Relaxed structures: CsSnBi

In CsSnBi, a fraction x of the Cs atoms was replaced by Rb. Every composition used one cell of 12 atoms with 4 of these sites, and the atoms and the lattice relaxed.

CsSnBi (Cmc21), relaxed in r2SCAN (VASP):
{"group": "Cmc2_1", "cell": {"a": 4.628, "b": 7.982, "c": 14.317}, "sites": [["Bi", "4a", 0, 0.1675, 0.6973], ["Cs", "4a", 0, 0.1669, 0.9998], ["Sn", "4a", 0, 0.4987, 0.2968]]}

CsSnBi (Cmc21), relaxed in PBEsol (VASP):
{"group": "Cmc2_1", "cell": {"a": 4.589, "b": 7.899, "c": 13.985}, "sites": [["Bi", "4a", 0, 0.1679, 0.6958], ["Cs", "4a", 0, 0.1669, 0.0001], ["Sn", "4a", 0, 0.4981, 0.298]]}

Cs3RbSn4Bi4 (Cm), relaxed in PBEsol (VASP):
{"group": "Cm", "cell": {"a": 28.852, "b": 4.574, "c": 7.872, "beta": 105.81}, "sites": [["Bi", "2a", 0.1506, 0.5, 0.981], ["Bi", "2a", 0.1514, 0, 0.4854], ["Bi", "2a", 0.4031, 0.5, 0.5638], ["Bi", "2a", 0.4043, 0, 0.0793], ["Cs", "2a", 0.2492, 0.5, 0.417], ["Cs", "2a", 0.2508, 0, 0.9166], ["Cs", "2a", 0.4987, 0, 0.8327], ["Rb", "2a", 0.0015, 0, 0.3334], ["Sn", "2a", 0.0988, 0.5, 0.5948], ["Sn", "2a", 0.0997, 0, 0.1002], ["Sn", "2a", 0.3501, 0, 0.3527], ["Sn", "2a", 0.354, 0.5, 0.8553]]}

CsRbSn2Bi2 (Cm), relaxed in PBEsol (VASP):
{"group": "Cm", "cell": {"a": 28.63, "b": 4.56, "c": 7.846, "beta": 105.78}, "sites": [["Bi", "2a", 0.1515, 0.5, 0.9892], ["Bi", "2a", 0.1539, 0, 0.4803], ["Bi", "2a", 0.4025, 0.5, 0.5611], ["Bi", "2a", 0.4028, 0, 0.079], ["Cs", "2a", 0.2494, 0, 0.9146], ["Cs", "2a", 0.498, 0, 0.8307], ["Rb", "2a", 0.0022, 0, 0.3355], ["Rb", "2a", 0.2509, 0.5, 0.4196], ["Sn", "2a", 0.0987, 0, 0.0992], ["Sn", "2a", 0.1019, 0.5, 0.5983], ["Sn", "2a", 0.3479, 0, 0.3529], ["Sn", "2a", 0.3526, 0.5, 0.8518]]}

CsRb3Sn4Bi4 (Cm), relaxed in PBEsol (VASP):
{"group": "Cm", "cell": {"a": 28.4, "b": 4.546, "c": 7.824, "beta": 105.98}, "sites": [["Bi", "2a", 0.1509, 0.5, 0.311], ["Bi", "2a", 0.1521, 0, 0.8274], ["Bi", "2a", 0.4038, 0, 0.7344], ["Bi", "2a", 0.405, 0.5, 0.2391], ["Cs", "2a", 0.2487, 0, 0.5827], ["Rb", "2a", 0.001, 0, 0.667], ["Rb", "2a", 0.2517, 0.5, 0.0834], ["Rb", "2a", 0.4995, 0, 0.1674], ["Sn", "2a", 0.0963, 0, 0.0989], ["Sn", "2a", 0.1005, 0.5, 0.6017], ["Sn", "2a", 0.3509, 0, 0.3465], ["Sn", "2a", 0.3517, 0.5, 0.8526]]}

RbSnBi (Cmc21), relaxed in r2SCAN (VASP):
{"group": "Cmc2_1", "cell": {"a": 4.575, "b": 7.89, "c": 13.7}, "sites": [["Bi", "4a", 0, 0.3326, 0.1943], ["Rb", "4a", 0, 0.3331, 0.4994], ["Sn", "4a", 0, 0.0012, 0.8002]]}

RbSnBi (Cmc21), relaxed in PBEsol (VASP):
{"group": "Cmc2_1", "cell": {"a": 4.532, "b": 7.802, "c": 13.533}, "sites": [["Bi", "4a", 0, 0.3323, 0.1935], ["Rb", "4a", 0, 0.3329, 0.4994], ["Sn", "4a", 0, 0.0018, 0.8011]]}
